Relaxed structures: SrEu3O4

In SrEu3O4, every Eu atom was replaced by Co, Cd or Ba. Each began in the structure of SrEu3O4, and the atoms and the lattice relaxed within its symmetry.

SrCd3O4 (Pm-3m), relaxed in PBE:
{"group": "Pm-3m", "cell": {"a": 4.88}, "sites": [["Cd", "3c", 0, 0.5, 0.5], ["O", "1b", 0.5, 0.5, 0.5], ["O", "3d", 0, 0, 0.5], ["Sr", "1a", 0, 0, 0]]}

Ba3SrO4 (Pm-3m), relaxed in PBE:
{"group": "Pm-3m", "cell": {"a": 5.492}, "sites": [["Ba", "3c", 0, 0.5, 0.5], ["O", "1b", 0.5, 0.5, 0.5], ["O", "3d", 0, 0, 0.5], ["Sr", "1a", 0, 0, 0]]}

SrCd3O4 (Pm-3m), held on the lattice of SrEu3O4, relaxed in PBE:
{"group": "Pm-3m", "cell": {"a": 5.097}, "sites": [["Cd", "3c", 0, 0.5, 0.5], ["O", "1b", 0.5, 0.5, 0.5], ["O", "3d", 0, 0, 0.5], ["Sr", "1a", 0, 0, 0]]}
